Cubic Mo6AlGe from first principles

This crystal was built from Mo6AlSi (Pm-3) by replacing Si by Ge.

How was it computed?
We optimised the atoms and lattice with plane-wave PBE in Quantum ESPRESSO, keeping the symmetry. For comparison we relaxed it with the machine-learned potential PET-MAD-S 1.6 and LDA (GPAW).

Computing times, on virtual CPUs of a shared server
Method | k-points | One run
PBE (Quantum ESPRESSO) | 8×8×8 | 65 s on 8 CPUs
LDA (GPAW) | 8×8×8 | not given
SCAN (VASP) | 8×8×8 | not given
PET-MAD-S 1.6 | n/a | under 1 s on 1 CPU
One run is the wall time to compute the 8-atom cell from scratch, at fixed geometry with those k-points, plus any analysis of its bands, orbitals and charges, which differs between methods.

The density of states is a broadened average over interpolated bands, and can be 20% or more from the value at the Fermi level itself.

Where are the atoms?
The crystal is cubic (Pm-3). Its primitive cell in POSCAR format:
Mo6AlGe
1.0
0 -4.9607 0
4.9607 0 0
0 0 4.9607
Al Ge Mo
1 1 6
Direct
0.5 0.5 0.5
0 0 0
0.5 0 0.75
0.75 0.5 0
0 0.75 0.5
0.5 0 0.25
0.25 0.5 0
0 0.25 0.5

What does the calculation predict?
Property | PBE | PET-MAD-S 1.6 | LDA
Formation energy (eV/atom) | −0.206 | −0.208 | −0.247
Volume per atom (Å³) | 15.26 | 15.13 | 14.52
Bulk modulus (GPa) | n/a | 188 | n/a
Density of states at E_F (states/eV per atom) | 0.53 | n/a | 0.50

It has no band gap in PBE, and the states at the Fermi level are mainly Mo d.

What is known of its stability?
At 0 K, PET-MAD-S 1.6 finds no imaginary vibration in a supercell of 64 atoms.